Relaxed structures: HfTiO4

In HfTiO4, every Ti atom was replaced by Ge, Zr or Sn. Each began in the structure of HfTiO4, and the atoms and the lattice relaxed within its symmetry.

HfGeO4 (P-4m2), held on the lattice of HfTiO4, relaxed in PBEsol (VASP):
{"group": "P-4m2", "cell": {"a": 3.467, "c": 5.112}, "sites": [["Ge", "1c", 0.5, 0.5, 0.5], ["Hf", "1a", 0, 0, 0], ["O", "2g", 0, 0.5, 0.1873], ["O", "2g", 0, 0.5, 0.6692]]}
